Relaxed structures: PbSe

In a sheet of PbSe, a fraction x of the Se atoms was replaced by S. Every composition used one cell of 16 atoms with 8 of these sites, and the atoms and the in-plane lattice relaxed.

A sheet of PbSe, relaxed in r2SCAN (VASP):
16
Lattice="8.7683 0 0 0 8.7683 0 0 0 15.8749" pbc="T T F"
Pb 0.274 3.288 6.528
Pb 4.658 3.288 6.528
Pb 0.274 7.672 6.528
Pb 4.658 7.672 6.528
Se 2.466 1.096 6.554
Se 6.85 1.096 6.554
Se 2.466 5.48 6.554
Se 6.85 5.48 6.554
Pb 2.466 1.096 9.347
Pb 6.85 1.096 9.347
Se 0.274 3.288 9.32
Se 4.658 3.288 9.32
Pb 2.466 5.48 9.347
Pb 6.85 5.48 9.347
Se 0.274 7.672 9.32
Se 4.658 7.672 9.32

A sheet of PbSe, relaxed in revTPSS (VASP):
16
Lattice="8.717 0 0 0 8.717 0 0 0 15.8749" pbc="T T F"
Se 2.452 1.09 6.515
Se 6.81 1.09 6.515
Se 2.452 5.448 6.515
Se 6.81 5.448 6.515
Pb 0.272 3.269 6.554
Pb 4.631 3.269 6.554
Pb 0.272 7.627 6.554
Pb 4.631 7.627 6.554
Pb 2.452 1.09 9.32
Pb 6.81 1.09 9.32
Pb 2.452 5.448 9.32
Pb 6.81 5.448 9.32
Se 0.272 3.269 9.36
Se 4.631 3.269 9.36
Se 0.272 7.627 9.36
Se 4.631 7.627 9.36

A sheet of Pb8Se5S3, relaxed in r2SCAN (VASP):
16
Lattice="8.6553 0.0003 0 0.0003 8.6553 0 0 0 15.787" pbc="T T F"
Se 2.434 1.082 6.537
Se 6.762 1.082 6.491
Pb 0.305 3.28 6.513
Pb 4.562 3.282 6.461
Se 6.762 5.41 6.537
Pb 0.307 7.537 6.461
Pb 4.564 7.539 6.513
S 2.435 5.41 6.671
S 0.271 3.246 9.174
S 4.598 7.573 9.174
Pb 2.434 1.082 9.325
Pb 6.762 1.082 9.275
Se 4.598 3.246 9.256
Pb 2.435 5.41 9.329
Pb 6.762 5.41 9.325
Se 0.271 7.573 9.256

A sheet of Pb8Se5S3, relaxed in PBEsol (GPAW):
16
Lattice="8.5324 0.0003 0 0.0003 8.5324 0 0 0 15.787" pbc="T T F"
Se 2.4 1.067 6.496
Se 6.666 1.067 6.462
Pb 0.301 3.234 6.538
Pb 4.498 3.235 6.508
Se 6.666 5.333 6.496
Pb 0.302 7.431 6.508
Pb 4.499 7.432 6.538
S 2.4 5.333 6.646
Pb 6.666 1.067 9.242
S 0.267 3.2 9.196
S 4.533 7.466 9.196
Pb 2.4 1.067 9.283
Se 4.534 3.199 9.301
Pb 2.4 5.333 9.302
Pb 6.666 5.333 9.283
Se 0.266 7.466 9.301

A sheet of Pb8Se5S3, relaxed in revTPSS (VASP):
16
Lattice="8.609 0 0 0 8.609 0 0 0 15.787" pbc="T T F"
Se 2.421 1.076 6.494
Se 6.726 1.076 6.455
Pb 0.304 3.264 6.528
Pb 4.538 3.264 6.492
Se 6.726 5.381 6.494
Pb 0.305 7.497 6.492
Pb 4.538 7.498 6.528
S 2.421 5.381 6.633
S 0.27 3.229 9.209
S 4.573 7.532 9.209
Pb 2.421 1.076 9.296
Pb 6.726 1.076 9.252
Se 4.574 3.228 9.301
Pb 2.421 5.381 9.313
Pb 6.726 5.381 9.296
Se 0.269 7.533 9.301

A sheet of Pb8Se5S3, relaxed in optB88-vdW (CP2K):
16
Lattice="8.7766 0.0003 0 0.0003 8.7766 0 0 0 15.787" pbc="T T F"
Pb 4.624 3.33 6.433
Pb 0.313 7.641 6.433
Se 2.468 1.097 6.518
Se 6.857 1.097 6.464
Pb 0.31 3.327 6.485
Se 6.857 5.486 6.518
Pb 4.627 7.644 6.485
S 2.469 5.485 6.662
S 0.275 3.292 9.188
S 4.662 7.679 9.188
Pb 6.857 1.097 9.297
Se 4.663 3.291 9.278
Se 0.275 7.679 9.278
Pb 2.468 1.097 9.354
Pb 2.469 5.485 9.361
Pb 6.857 5.486 9.354

A sheet of Pb2SeS, relaxed in r2SCAN (VASP):
16
Lattice="8.6193 0.0005 0 0.0005 8.6193 0 0 0 15.7705" pbc="T T F"
Pb 4.579 3.233 6.444
Pb 0.27 7.542 6.444
Se 2.424 1.078 6.536
Pb 0.27 3.232 6.497
Se 6.734 5.387 6.536
Pb 4.579 7.542 6.497
S 6.734 1.078 6.615
S 2.425 5.387 6.615
S 0.27 3.232 9.155
Se 4.579 3.233 9.235
Se 0.27 7.542 9.235
S 4.579 7.542 9.155
Pb 2.424 1.078 9.327
Pb 6.734 1.078 9.273
Pb 2.425 5.387 9.273
Pb 6.734 5.387 9.327

A sheet of Pb2SeS, relaxed in PBE (VASP):
16
Lattice="8.6711 0.0001 0 0.0001 8.6711 0 0 0 15.7705" pbc="T T F"
Se 2.439 1.084 6.45
Se 6.774 5.42 6.45
Pb 0.271 3.252 6.51
Pb 4.607 3.252 6.489
Pb 0.271 7.587 6.489
Pb 4.607 7.587 6.51
S 6.774 1.084 6.574
S 2.439 5.419 6.574
S 0.271 3.252 9.196
S 4.607 7.587 9.196
Pb 2.439 1.084 9.281
Pb 6.774 1.084 9.261
Se 4.607 3.252 9.321
Pb 2.439 5.419 9.261
Pb 6.774 5.42 9.281
Se 0.271 7.587 9.321

A sheet of Pb2SeS, relaxed in revTPSS (VASP):
16
Lattice="8.5749 0.0004 0 0.0004 8.5749 0 0 0 15.7705" pbc="T T F"
Se 2.412 1.072 6.488
Pb 0.268 3.216 6.511
Pb 4.556 3.216 6.477
Se 6.699 5.36 6.488
Pb 0.268 7.503 6.477
Pb 4.556 7.503 6.511
S 6.699 1.072 6.581
S 2.412 5.359 6.581
S 0.268 3.216 9.19
S 4.556 7.503 9.19
Pb 2.412 1.072 9.294
Pb 6.699 1.072 9.26
Se 4.556 3.216 9.282
Pb 2.412 5.359 9.26
Pb 6.699 5.36 9.294
Se 0.268 7.503 9.282

A sheet of Pb2SeS, relaxed in optB88-vdW (CP2K):
16
Lattice="8.7381 0.0004 0 0.0004 8.7381 0 0 0 15.7705" pbc="T T F"
Pb 4.642 3.277 6.415
Pb 0.273 7.646 6.415
Se 2.458 1.092 6.516
Pb 0.273 3.277 6.467
Se 6.827 5.462 6.516
Pb 4.642 7.646 6.467
S 6.827 1.093 6.603
S 2.458 5.461 6.603
S 0.273 3.277 9.167
S 4.642 7.646 9.167
Pb 6.827 1.093 9.303
Se 4.642 3.277 9.255
Pb 2.458 5.461 9.303
Se 0.273 7.646 9.255
Pb 2.458 1.092 9.356
Pb 6.827 5.462 9.356

A sheet of Pb8SeS7, relaxed in r2SCAN (VASP):
16
Lattice="8.4803 0 0 0 8.4803 0 0 0 15.7208" pbc="T T F"
Pb 0.3 3.145 6.441
Pb 4.47 3.145 6.441
Pb 0.3 7.456 6.441
Pb 4.47 7.456 6.441
Se 6.625 5.3 6.489
S 6.625 1.06 6.622
S 2.385 5.3 6.622
S 2.385 1.06 6.683
S 0.266 3.179 9.105
S 4.504 3.179 9.105
S 0.266 7.421 9.105
S 4.504 7.421 9.105
Pb 2.385 1.06 9.339
Pb 6.625 1.06 9.277
Pb 2.385 5.3 9.277
Pb 6.625 5.3 9.275

A sheet of Pb8SeS7, relaxed in PBEsol (GPAW):
16
Lattice="8.3655 0 0 0 8.3655 0 0 0 15.7208" pbc="T T F"
Pb 0.296 3.102 6.468
Pb 4.409 3.102 6.468
Se 6.536 5.228 6.457
Pb 0.296 7.355 6.468
Pb 4.409 7.355 6.468
S 6.536 1.046 6.6
S 2.353 5.228 6.6
S 2.353 1.046 6.658
S 0.262 3.136 9.129
S 4.444 3.136 9.129
S 0.262 7.32 9.129
S 4.444 7.32 9.129
Pb 6.536 5.228 9.24
Pb 2.353 1.046 9.313
Pb 6.536 1.046 9.255
Pb 2.353 5.228 9.255

A sheet of Pb8SeS7, relaxed in revTPSS (VASP):
16
Lattice="8.4432 0 0 0 8.4432 0 0 0 15.7208" pbc="T T F"
Pb 0.299 3.131 6.459
Pb 4.451 3.131 6.459
Se 6.596 5.277 6.451
Pb 0.299 7.422 6.459
Pb 4.451 7.422 6.459
S 2.375 1.055 6.643
S 6.596 1.055 6.584
S 2.375 5.277 6.584
S 0.265 3.165 9.143
S 4.484 3.165 9.143
S 0.265 7.389 9.143
S 4.484 7.389 9.143
Pb 2.375 1.055 9.321
Pb 6.596 1.055 9.262
Pb 2.375 5.277 9.262
Pb 6.596 5.277 9.25

A sheet of Pb8SeS7, relaxed in optB88-vdW (CP2K):
16
Lattice="8.5896 0 0 0 8.5896 0 0 0 15.7208" pbc="T T F"
Pb 0.305 3.184 6.408
Pb 4.527 3.184 6.408
Pb 0.305 7.553 6.408
Pb 4.527 7.553 6.408
Se 6.711 5.369 6.471
S 6.711 1.074 6.613
S 2.416 5.369 6.613
S 2.416 1.074 6.678
S 0.27 3.22 9.114
S 4.562 3.22 9.114
S 0.27 7.517 9.114
S 4.562 7.517 9.114
Pb 6.711 1.074 9.311
Pb 2.416 5.369 9.311
Pb 6.711 5.369 9.306
Pb 2.416 1.074 9.376

A sheet of PbS, relaxed in revTPSS (VASP):
16
Lattice="8.4 0 0 0 8.4 0 0 0 15.7043" pbc="T T F"
Pb 0.263 3.15 6.439
Pb 4.463 3.15 6.439
Pb 0.263 7.35 6.439
Pb 4.463 7.35 6.439
S 2.363 1.05 6.584
S 6.563 1.05 6.584
S 2.363 5.25 6.584
S 6.563 5.25 6.584
S 0.263 3.15 9.121
S 4.463 3.15 9.121
S 0.263 7.35 9.121
S 4.463 7.35 9.121
Pb 2.363 1.05 9.265
Pb 6.563 1.05 9.265
Pb 2.363 5.25 9.265
Pb 6.563 5.25 9.265

A sheet of PbS, relaxed in optB88-vdW (CP2K):
16
Lattice="8.541 0 0 0 8.541 0 0 0 15.7043" pbc="T T F"
Pb 0.267 3.203 6.388
Pb 4.537 3.203 6.388
Pb 0.267 7.473 6.388
Pb 4.537 7.473 6.388
S 2.402 1.068 6.613
S 6.673 1.068 6.613
S 2.402 5.338 6.613
S 6.673 5.338 6.613
S 0.267 3.203 9.091
S 4.537 3.203 9.091
S 0.267 7.473 9.091
S 4.537 7.473 9.091
Pb 2.402 1.068 9.316
Pb 6.673 1.068 9.316
Pb 2.402 5.338 9.316
Pb 6.673 5.338 9.316
